Relaxed structures: PtPdSi2

Films of PtPdSi2 were cut with (010) or (100) faces. Each has the bulk's composition, and bare surfaces. Indices refer to the conventional cell of the ordered crystal (Pmn21). The in-plane lattice was held at the bulk's, and all atoms relaxed.

The (100) surface of PtPdSi2 (Pmn21), 10.6 Å film, relaxed in PBEsol (GPAW):
24
Lattice="5.5731 0 0 0 6.0028 0 0 0 21.8339" pbc="T T F"
Si 5.19 0.366 6.533
Si 2.378 2.633 6.566
Pd 4.235 4.162 6.665
Pt 1.447 4.851 6.709
Pt 4.171 1.817 8.235
Pd 1.384 1.182 8.328
Si 0.378 3.465 8.257
Si 3.163 5.535 8.25
Si 5.164 0.472 10.015
Si 2.416 2.536 10.031
Pd 4.204 4.155 10.04
Pt 1.41 4.843 10.06
Pd 1.369 1.153 11.794
Pt 4.163 1.841 11.774
Si 0.409 3.473 11.819
Si 3.157 5.538 11.803
Pd 4.19 4.183 13.506
Si 5.195 0.464 13.577
Si 2.411 2.533 13.584
Pt 1.402 4.818 13.599
Pt 4.126 1.85 15.125
Pd 1.338 1.161 15.169
Si 0.383 3.368 15.301
Si 3.195 5.634 15.268
